Trigonal CdNiS2 from first principles

The starting structure is that of CdS (P6_3mc), with 1/2 of the Cd replaced by Ni in one ordered arrangement.

Structure relaxed by PBE in the program VASP. Also run on that structure: LDA (GPAW). Relaxed separately: the machine-learned potential PET-OMat-S.

Computing times, on virtual CPUs of a shared server
Method | k-points | One run
PBE (VASP) | 10×10×6 | not given
LDA (GPAW) | 10×10×6 | 4.3 min on 2 CPUs
PET-OMat-S | n/a | under 1 s on 1 CPU
One run is the wall time to compute the 4-atom cell from scratch, at fixed geometry with those k-points, plus any analysis of its bands, orbitals and charges, which differs between methods.

The density of states is a broadened average over interpolated bands, and can be 20% or more from the value at the Fermi level itself. The formation energy's elemental references include the S8 molecule. The spins were started parallel, and another order may lie lower. The k-mesh alone can make changes of about 3% in the density of states, so its trend here is hardly resolved. A review of the runs doubts the density of states, as the average over energy may be far from the value at the Fermi level itself, and can even change the other way.

Property | Method and value
Formation energy (eV/atom) | PBE gives −0.307, PET-OMat-S gives −0.321
Bulk modulus (GPa) | PBE gives 60, PET-OMat-S gives 64
Density of states within 0.4 eV of E_F (states/eV per atom) | PBE gives 0.68, LDA gives 0.81
Shear modulus (GPa) | PBE gives 16, PET-OMat-S gives 16

At 0 K, PBE finds no imaginary vibration at the zone centre.

The crystal is trigonal (P3m1). Its primitive cell in POSCAR format:
CdNiS2
1.0
3.8783 0 0
-1.9392 3.3587 0
0 0 6.4159
S Ni Cd
2 1 1
Direct
0 0 0.9122
0.6667 0.3333 0.3378
0.6667 0.3333 0.988
0 0 0.5161